Relaxed structures: CaMg2N2

Biaxial strain was applied to CaMg2N2 in the (0001) plane. Positive strain is tensile. Indices refer to the conventional cell of the ordered crystal (P-3m1). The atoms and the rest of the lattice relaxed, so that the only stress is the imposed one.

CaMg2N2 (P-3m1), -0.8% biaxial strain in the (0001) plane, relaxed in PBEsol (Quantum ESPRESSO):
{"group": "P-3m1", "cell": {"a": 3.498, "c": 6.072}, "sites": [["Ca", "1b", 0, 0, 0.5], ["Mg", "2d", "1/3", "2/3", 0.858], ["N", "2d", "1/3", "2/3", 0.2363]]}

CaMg2N2 (P-3m1), -0.8% biaxial strain in the (0001) plane, relaxed in LDA (VASP):
{"group": "P-3m1", "cell": {"a": 3.465, "c": 5.991}, "sites": [["Ca", "1b", 0, 0, 0.5], ["Mg", "2d", "1/3", "2/3", 0.8582], ["N", "2d", "1/3", "2/3", 0.2357]]}

CaMg2N2 (P-3m1), -1.6% biaxial strain in the (0001) plane, relaxed in PBEsol (Quantum ESPRESSO):
{"group": "P-3m1", "cell": {"a": 3.47, "c": 6.104}, "sites": [["Ca", "1b", 0, 0, 0.5], ["Mg", "2d", "1/3", "2/3", 0.8577], ["N", "2d", "1/3", "2/3", 0.2368]]}

CaMg2N2 (P-3m1), -1.6% biaxial strain in the (0001) plane, relaxed in LDA (VASP):
{"group": "P-3m1", "cell": {"a": 3.437, "c": 6.023}, "sites": [["Ca", "1b", 0, 0, 0.5], ["Mg", "2d", "1/3", "2/3", 0.8579], ["N", "2d", "1/3", "2/3", 0.2362]]}

CaMg2N2 (P-3m1), -2.4% biaxial strain in the (0001) plane, relaxed in PBEsol (Quantum ESPRESSO):
{"group": "P-3m1", "cell": {"a": 3.441, "c": 6.14}, "sites": [["Ca", "1b", 0, 0, 0.5], ["Mg", "2d", "1/3", "2/3", 0.8572], ["N", "2d", "1/3", "2/3", 0.2376]]}

CaMg2N2 (P-3m1), -2.4% biaxial strain in the (0001) plane, relaxed in LDA (VASP):
{"group": "P-3m1", "cell": {"a": 3.409, "c": 6.058}, "sites": [["Ca", "1b", 0, 0, 0.5], ["Mg", "2d", "1/3", "2/3", 0.8576], ["N", "2d", "1/3", "2/3", 0.2368]]}

CaMg2N2 (P-3m1), -2.4% biaxial strain in the (0001) plane, other dimensions held, relaxed in PBEsol (Quantum ESPRESSO):
{"group": "P-3m1", "cell": {"a": 3.441, "c": 6.04}, "sites": [["Ca", "1b", 0, 0, 0.5], ["Mg", "2d", "1/3", "2/3", 0.8579], ["N", "2d", "1/3", "2/3", 0.2375]]}

CaMg2N2 (P-3m1), -2.4% biaxial strain in the (0001) plane, other dimensions held, relaxed in LDA (VASP):
{"group": "P-3m1", "cell": {"a": 3.409, "c": 5.959}, "sites": [["Ca", "1b", 0, 0, 0.5], ["Mg", "2d", "1/3", "2/3", 0.8581], ["N", "2d", "1/3", "2/3", 0.2368]]}
